Relaxed structures: B13N2

Hydrostatic pressure was applied to B13N2. The atoms and the lattice relaxed at each pressure.

B13N2 (R-3m), at 4 GPa, relaxed in r2SCAN (VASP):
{"group": "R-3m", "cell": {"a": 5.454, "c": 12.317}, "sites": [["B", "3b", 0, 0, 0.5], ["B", "18h", 0.0109, 0.5054, 0.3087], ["B", "18h", 0.1089, 0.2177, 0.8865], ["N", "6c", 0, 0, 0.3852]]}

B13N2 (R-3m), at 4 GPa, relaxed in PBEsol (VASP):
{"group": "R-3m", "cell": {"a": 5.438, "c": 12.308}, "sites": [["B", "3b", 0, 0, 0.5], ["B", "18h", 0.0118, 0.5059, 0.3089], ["B", "18h", 0.109, 0.218, 0.8867], ["N", "6c", 0, 0, 0.3842]]}

B13N2 (R-3m), at 8 GPa, relaxed in r2SCAN (VASP):
{"group": "R-3m", "cell": {"a": 5.428, "c": 12.252}, "sites": [["B", "3b", 0, 0, 0.5], ["B", "18h", 0.011, 0.5055, 0.3088], ["B", "18h", 0.1089, 0.2178, 0.8864], ["N", "6c", 0, 0, 0.3848]]}

B13N2 (R-3m), at 8 GPa, relaxed in PBEsol (VASP):
{"group": "R-3m", "cell": {"a": 5.412, "c": 12.242}, "sites": [["B", "3b", 0, 0, 0.5], ["B", "18h", 0.0119, 0.506, 0.3089], ["B", "18h", 0.109, 0.2181, 0.8866], ["N", "6c", 0, 0, 0.3839]]}

B13N2 (R-3m), at 16 GPa, relaxed in r2SCAN (VASP):
{"group": "R-3m", "cell": {"a": 5.381, "c": 12.131}, "sites": [["B", "3b", 0, 0, 0.5], ["B", "18h", 0.0113, 0.5056, 0.3088], ["B", "18h", 0.1089, 0.2178, 0.8863], ["N", "6c", 0, 0, 0.3842]]}

B13N2 (R-3m), at 16 GPa, relaxed in PBEsol (VASP):
{"group": "R-3m", "cell": {"a": 5.366, "c": 12.119}, "sites": [["B", "3b", 0, 0, 0.5], ["B", "18h", 0.0121, 0.506, 0.3089], ["B", "18h", 0.109, 0.2181, 0.8864], ["N", "6c", 0, 0, 0.3833]]}
